Relaxed structures: La4Bi3Te

Biaxial strain was applied to La4Bi3Te in the (100) plane. Positive strain is tensile. Indices refer to the conventional cell of the ordered crystal (P2/c). The atoms and the rest of the lattice relaxed, so that the only stress is the imposed one.

La4Bi3Te (P2/c), relaxed in r2SCAN+rVV10:
{"group": "P2/c", "cell": {"a": 8.06, "b": 9.317, "c": 8.067, "beta": 109.5}, "sites": [["Bi", "2e", 0, 0.1259, 0.75], ["Bi", "2e", 0, 0.3757, 0.25], ["Bi", "2f", 0.5, 0.1261, 0.25], ["La", "4g", 0.2473, 0.3735, 0.0001], ["La", "4g", 0.2489, 0.1235, 0.4988], ["Te", "2f", 0.5, 0.3757, 0.75]]}

La4Bi3Te (P2/c), relaxed in HSE06:
{"group": "P2/c", "cell": {"a": 8.065, "b": 9.324, "c": 8.072, "beta": 109.5}, "sites": [["Bi", "2e", 0, 0.1259, 0.75], ["Bi", "2e", 0, 0.3758, 0.25], ["Bi", "2f", 0.5, 0.1261, 0.25], ["La", "4g", 0.2469, 0.3732, 0.0002], ["La", "4g", 0.2489, 0.1233, 0.4987], ["Te", "2f", 0.5, 0.3759, 0.75]]}

La4Bi3Te (P2/c), relaxed in HISS:
{"group": "P2/c", "cell": {"a": 8.074, "b": 9.332, "c": 8.08, "beta": 109.5}, "sites": [["Bi", "2e", 0, 0.1259, 0.75], ["Bi", "2e", 0, 0.3758, 0.25], ["Bi", "2f", 0.5, 0.1261, 0.25], ["La", "4g", 0.2464, 0.373, 0.0003], ["La", "4g", 0.2487, 0.123, 0.4984], ["Te", "2f", 0.5, 0.3759, 0.75]]}

La4Bi3Te (P2/c), -1% biaxial strain in the (100) plane, relaxed in r2SCAN:
{"group": "P2/c", "cell": {"a": 8.169, "b": 9.272, "c": 8.029, "beta": 109.13}, "sites": [["Bi", "2e", 0, 0.1258, 0.75], ["Bi", "2e", 0, 0.3757, 0.25], ["Bi", "2f", 0.5, 0.1262, 0.25], ["La", "4g", 0.2469, 0.3735, 0.0001], ["La", "4g", 0.2488, 0.1234, 0.4988], ["Te", "2f", 0.5, 0.3759, 0.75]]}

La4Bi3Te (P2/c), -1% biaxial strain in the (100) plane, relaxed in PBEsol:
{"group": "P2/c", "cell": {"a": 8.047, "b": 9.131, "c": 7.906, "beta": 109.13}, "sites": [["Bi", "2e", 0, 0.1257, 0.75], ["Bi", "2e", 0, 0.3754, 0.25], ["Bi", "2f", 0.5, 0.126, 0.25], ["La", "4g", 0.2487, 0.3745, 0.9998], ["La", "4g", 0.2493, 0.1243, 0.4997], ["Te", "2f", 0.5, 0.3755, 0.75]]}

La4Bi3Te (P2/c), -1% biaxial strain in the (100) plane, relaxed in HSE06:
{"group": "P2/c", "cell": {"a": 8.129, "b": 9.231, "c": 7.991, "beta": 109.14}, "sites": [["Bi", "2e", 0, 0.1257, 0.75], ["Bi", "2e", 0, 0.3756, 0.25], ["Bi", "2f", 0.5, 0.1262, 0.25], ["La", "4g", 0.2469, 0.3734, 0.0001], ["La", "4g", 0.2489, 0.1234, 0.4988], ["Te", "2f", 0.5, 0.3759, 0.75]]}

La4Bi3Te (P2/c), -1% biaxial strain in the (100) plane, relaxed in HISS:
{"group": "P2/c", "cell": {"a": 8.135, "b": 9.239, "c": 7.999, "beta": 109.14}, "sites": [["Bi", "2e", 0, 0.1258, 0.75], ["Bi", "2e", 0, 0.3757, 0.25], ["Bi", "2f", 0.5, 0.1263, 0.25], ["La", "4g", 0.2464, 0.3731, 0.0001], ["La", "4g", 0.2487, 0.1231, 0.4985], ["Te", "2f", 0.5, 0.376, 0.75]]}

La4Bi3Te (P2/c), -0.5% biaxial strain in the (100) plane, relaxed in r2SCAN:
{"group": "P2/c", "cell": {"a": 8.137, "b": 9.319, "c": 8.07, "beta": 109.31}, "sites": [["Bi", "2e", 0, 0.1259, 0.75], ["Bi", "2e", 0, 0.3757, 0.25], ["Bi", "2f", 0.5, 0.1262, 0.25], ["La", "4g", 0.2469, 0.3734, 0.0001], ["La", "4g", 0.2488, 0.1234, 0.4987], ["Te", "2f", 0.5, 0.3758, 0.75]]}

La4Bi3Te (P2/c), -0.5% biaxial strain in the (100) plane, relaxed in PBEsol:
{"group": "P2/c", "cell": {"a": 8.011, "b": 9.177, "c": 7.946, "beta": 109.32}, "sites": [["Bi", "2e", 0, 0.1257, 0.75], ["Bi", "2e", 0, 0.3755, 0.25], ["Bi", "2f", 0.5, 0.1259, 0.25], ["La", "4g", 0.2487, 0.3744, 0.9999], ["La", "4g", 0.2493, 0.1243, 0.4996], ["Te", "2f", 0.5, 0.3755, 0.75]]}

La4Bi3Te (P2/c), -0.5% biaxial strain in the (100) plane, relaxed in HSE06:
{"group": "P2/c", "cell": {"a": 8.097, "b": 9.277, "c": 8.032, "beta": 109.32}, "sites": [["Bi", "2e", 0, 0.1258, 0.75], ["Bi", "2e", 0, 0.3757, 0.25], ["Bi", "2f", 0.5, 0.1261, 0.25], ["La", "4g", 0.2469, 0.3733, 0.0001], ["La", "4g", 0.2489, 0.1234, 0.4988], ["Te", "2f", 0.5, 0.3759, 0.75]]}

La4Bi3Te (P2/c), -0.5% biaxial strain in the (100) plane, relaxed in HISS:
{"group": "P2/c", "cell": {"a": 8.104, "b": 9.286, "c": 8.039, "beta": 109.32}, "sites": [["Bi", "2e", 0, 0.1259, 0.75], ["Bi", "2e", 0, 0.3758, 0.25], ["Bi", "2f", 0.5, 0.1262, 0.25], ["La", "4g", 0.2464, 0.373, 0.0002], ["La", "4g", 0.2487, 0.1231, 0.4985], ["Te", "2f", 0.5, 0.376, 0.75]]}

La4Bi3Te (P2/c), +0.5% biaxial strain in the (100) plane, relaxed in r2SCAN:
{"group": "P2/c", "cell": {"a": 8.073, "b": 9.413, "c": 8.151, "beta": 109.68}, "sites": [["Bi", "2e", 0, 0.126, 0.75], ["Bi", "2e", 0, 0.3759, 0.25], ["Bi", "2f", 0.5, 0.1261, 0.25], ["La", "4g", 0.2469, 0.3733, 0.0003], ["La", "4g", 0.2488, 0.1232, 0.4986], ["Te", "2f", 0.5, 0.3758, 0.75]]}

La4Bi3Te (P2/c), +0.5% biaxial strain in the (100) plane, relaxed in PBEsol:
{"group": "P2/c", "cell": {"a": 7.939, "b": 9.269, "c": 8.026, "beta": 109.7}, "sites": [["Bi", "2e", 0, 0.1259, 0.75], ["Bi", "2e", 0, 0.3756, 0.25], ["Bi", "2f", 0.5, 0.1259, 0.25], ["La", "4g", 0.2488, 0.3743, 0], ["La", "4g", 0.2493, 0.1242, 0.4995], ["Te", "2f", 0.5, 0.3754, 0.75]]}

La4Bi3Te (P2/c), +0.5% biaxial strain in the (100) plane, relaxed in HSE06:
{"group": "P2/c", "cell": {"a": 8.034, "b": 9.371, "c": 8.112, "beta": 109.68}, "sites": [["Bi", "2e", 0, 0.1259, 0.75], ["Bi", "2e", 0, 0.3758, 0.25], ["Bi", "2f", 0.5, 0.126, 0.25], ["La", "4g", 0.2469, 0.3732, 0.0002], ["La", "4g", 0.2489, 0.1232, 0.4986], ["Te", "2f", 0.5, 0.3758, 0.75]]}

La4Bi3Te (P2/c), +0.5% biaxial strain in the (100) plane, relaxed in HISS:
{"group": "P2/c", "cell": {"a": 8.043, "b": 9.379, "c": 8.12, "beta": 109.68}, "sites": [["Bi", "2e", 0, 0.126, 0.75], ["Bi", "2e", 0, 0.3759, 0.25], ["Bi", "2f", 0.5, 0.1261, 0.25], ["La", "4g", 0.2464, 0.3729, 0.0003], ["La", "4g", 0.2487, 0.1229, 0.4983], ["Te", "2f", 0.5, 0.3759, 0.75]]}

La4Bi3Te (P2/c), +1% biaxial strain in the (100) plane, relaxed in r2SCAN:
{"group": "P2/c", "cell": {"a": 8.041, "b": 9.46, "c": 8.191, "beta": 109.86}, "sites": [["Bi", "2e", 0, 0.1261, 0.75], ["Bi", "2e", 0, 0.376, 0.25], ["Bi", "2f", 0.5, 0.126, 0.25], ["La", "4g", 0.2469, 0.3732, 0.0003], ["La", "4g", 0.2488, 0.1232, 0.4985], ["Te", "2f", 0.5, 0.3757, 0.75]]}

La4Bi3Te (P2/c), +1% biaxial strain in the (100) plane, relaxed in PBEsol:
{"group": "P2/c", "cell": {"a": 7.904, "b": 9.315, "c": 8.066, "beta": 109.9}, "sites": [["Bi", "2e", 0, 0.1259, 0.75], ["Bi", "2e", 0, 0.3757, 0.25], ["Bi", "2f", 0.5, 0.1258, 0.25], ["La", "4g", 0.2488, 0.3743, 0], ["La", "4g", 0.2493, 0.1241, 0.4995], ["Te", "2f", 0.5, 0.3754, 0.75]]}

La4Bi3Te (P2/c), +1% biaxial strain in the (100) plane, relaxed in r2SCAN+rVV10:
{"group": "P2/c", "cell": {"a": 7.994, "b": 9.41, "c": 8.148, "beta": 109.87}, "sites": [["Bi", "2e", 0, 0.126, 0.75], ["Bi", "2e", 0, 0.3759, 0.25], ["Bi", "2f", 0.5, 0.126, 0.25], ["La", "4g", 0.2473, 0.3734, 0.0003], ["La", "4g", 0.2489, 0.1234, 0.4987], ["Te", "2f", 0.5, 0.3756, 0.75]]}

La4Bi3Te (P2/c), +1% biaxial strain in the (100) plane, relaxed in HSE06:
{"group": "P2/c", "cell": {"a": 8.002, "b": 9.417, "c": 8.153, "beta": 109.87}, "sites": [["Bi", "2e", 0, 0.126, 0.75], ["Bi", "2e", 0, 0.3759, 0.25], ["Bi", "2f", 0.5, 0.126, 0.25], ["La", "4g", 0.2469, 0.3731, 0.0003], ["La", "4g", 0.2489, 0.1232, 0.4986], ["Te", "2f", 0.5, 0.3758, 0.75]]}

La4Bi3Te (P2/c), +1% biaxial strain in the (100) plane, relaxed in HISS:
{"group": "P2/c", "cell": {"a": 8.013, "b": 9.426, "c": 8.16, "beta": 109.86}, "sites": [["Bi", "2e", 0, 0.1261, 0.75], ["Bi", "2e", 0, 0.376, 0.25], ["Bi", "2f", 0.5, 0.126, 0.25], ["La", "4g", 0.2463, 0.3728, 0.0004], ["La", "4g", 0.2487, 0.1228, 0.4982], ["Te", "2f", 0.5, 0.3759, 0.75]]}

La4Bi3Te (P2/c), +1% biaxial strain in the (100) plane, other dimensions held, relaxed in r2SCAN:
{"group": "P2/c", "cell": {"a": 8.114, "b": 9.46, "c": 8.191, "beta": 109.68}, "sites": [["Bi", "2e", 0, 0.126, 0.75], ["Bi", "2e", 0, 0.3759, 0.25], ["Bi", "2f", 0.5, 0.1261, 0.25], ["La", "4g", 0.2466, 0.3731, 0.0003], ["La", "4g", 0.2487, 0.1231, 0.4984], ["Te", "2f", 0.5, 0.3758, 0.75]]}

La4Bi3Te (P2/c), +1% biaxial strain in the (100) plane, other dimensions held, relaxed in PBEsol:
{"group": "P2/c", "cell": {"a": 7.984, "b": 9.315, "c": 8.066, "beta": 109.69}, "sites": [["Bi", "2e", 0, 0.1259, 0.75], ["Bi", "2e", 0, 0.3757, 0.25], ["Bi", "2f", 0.5, 0.1259, 0.25], ["La", "4g", 0.2485, 0.3742, 0], ["La", "4g", 0.2492, 0.124, 0.4994], ["Te", "2f", 0.5, 0.3755, 0.75]]}

La4Bi3Te (P2/c), +1% biaxial strain in the (100) plane, other dimensions held, relaxed in HSE06:
{"group": "P2/c", "cell": {"a": 8.075, "b": 9.417, "c": 8.153, "beta": 109.68}, "sites": [["Bi", "2e", 0, 0.126, 0.75], ["Bi", "2e", 0, 0.3759, 0.25], ["Bi", "2f", 0.5, 0.1261, 0.25], ["La", "4g", 0.2465, 0.373, 0.0003], ["La", "4g", 0.2488, 0.1231, 0.4985], ["Te", "2f", 0.5, 0.3759, 0.75]]}

La4Bi3Te (P2/c), +1% biaxial strain in the (100) plane, other dimensions held, relaxed in HISS:
{"group": "P2/c", "cell": {"a": 8.083, "b": 9.426, "c": 8.16, "beta": 109.68}, "sites": [["Bi", "2e", 0, 0.126, 0.75], ["Bi", "2e", 0, 0.376, 0.25], ["Bi", "2f", 0.5, 0.1261, 0.25], ["La", "4g", 0.246, 0.3727, 0.0004], ["La", "4g", 0.2486, 0.1227, 0.4981], ["Te", "2f", 0.5, 0.376, 0.75]]}
